Relaxed structures: YAl2

One point defect at a time was put into YAl2: Al vacancy; Y vacancy; B interstitial. The perfect cell has 24 atoms. Its lattice was held, and the atoms relaxed.

A neutral Al vacancy in YAl2 (Fd-3m), 24-atom cell, relaxed in PBEsol (GPAW):
{"group": "R-3m", "cell": {"a": 11.042, "c": 13.524}, "sites": [["Al", "9e", 0, 0.5, 0], ["Al", "18g", 0, 0.2483, 0.5], ["Al", "18h", 0.0824, 0.1647, 0.1645], ["Y", "6c", 0, 0, 0.3758], ["Y", "18h", 0.0036, 0.5018, 0.3764]]}

A neutral Y vacancy in YAl2 (Fd-3m), 24-atom cell, relaxed in PBEsol (GPAW):
{"group": "P-43m", "cell": {"a": 7.808}, "sites": [["Al", "4e", 0.1231, 0.1231, 0.1231], ["Al", "12i", 0.117, 0.3706, 0.3706], ["Y", "3d", 0, 0, 0.5], ["Y", "4e", 0.2659, 0.2659, 0.7341]]}

A neutral B interstitial in YAl2 (Fd-3m), 24-atom cell, relaxed in PBEsol (GPAW):
25
Lattice="0 0 7.8079 0 -7.8079 0 7.8079 0 0" pbc="T T T"
Y 3.972 -3.915 0.174
Al 6.861 -4.947 0.947
Al 1.042 -3.014 0.95
Al 2.94 -1.026 0.948
Al 4.872 -6.844 0.95
Y 6.165 -1.72 1.643
Y 1.923 -5.962 1.977
Al 6.858 -6.844 2.936
Al 1.042 -1.028 2.936
Al 4.782 -5.147 3.026
Al 2.738 -3.104 3.026
B 4.851 -3.036 2.957
Y 7.634 -3.915 3.836
Y 3.971 -0.25 3.837
Al 0.974 -6.912 4.886
Al 2.863 -5.025 4.945
Al 6.86 -1.026 4.868
Al 4.782 -3.104 5.07
Y 5.831 -5.962 5.885
Y 1.923 -2.055 5.884
Al 2.921 -6.912 6.833
Al 0.975 -4.965 6.833
Al 6.858 -3.014 6.766
Al 4.872 -1.028 6.766
Y 0.065 -0.013 7.743
